Monoclinic K4Si2AsP3 from first principles

This crystal was built from K2SiP2 (Ibam) by replacing 25% of the P by As in an ordered pattern.

How was it computed?
VASP relaxed the cell in r2SCAN, with PBE PAW potentials (Si, P, K_sv, As), a 450 eV cutoff, Gaussian smearing of 0.02 eV. That geometry also served for the hybrid HSE06 (VASP). A copy was also relaxed with PBEsol (GPAW).

Computing times, on virtual CPUs of a shared Intel Xeon server
Method | k-points | One run
r2SCAN (VASP) | 5×5×5 | not given
PBEsol (GPAW) | 5×5×5 | 6.5 min on 2 CPUs
HSE06 (VASP) | 3×3×3 | not given
DD-RSH-CAM (VASP) | 3×3×3 | not given
One run is the wall time to compute the 10-atom cell from scratch, at fixed geometry with those k-points, plus any analysis of its bands, orbitals and charges, which differs between methods. One run of DD-RSH-CAM (VASP) leaves out the run for its permittivity.

The formation energy's elemental references include orthorhombic P.

Where are the atoms?
{"space_group": "Cm (No. 8)", "abc_angstrom": [14.705, 6.156, 6.906], "angles": [90, 117.33, 90], "sites": [["Si", "4b", 0.4984, 0.2539, 0.9967], ["As", "2a", 0.6004, 0, 0.2715], ["P", "2a", 0.4046, 0, 0.7453], ["P", "2a", 0.9021, 0, 0.064], ["P", "2a", 0.0938, 0, 0.9251], ["K", "2a", 0.8583, 0, 0.5165], ["K", "2a", 0.1455, 0, 0.4816], ["K", "2a", 0.6469, 0, 0.8125], ["K", "2a", 0.3515, 0, 0.1901]]}

What does the calculation predict?
Property | Method and value
Band gap (eV) | r2SCAN gives 1.47, HSE06 gives 1.91, PBEsol gives 1.09
Formation energy (eV/atom) | r2SCAN gives −0.603, PBEsol gives −0.485
Volume per atom (Å³) | r2SCAN gives 27.77, PBEsol gives 27.11
Bulk modulus (GPa) | r2SCAN gives 26, PBEsol gives 26

In r2SCAN the gap is indirect; the valence edge is mainly P p and As p.

What is known of its stability?
At 0 K, PBEsol finds no imaginary vibration at the zone centre.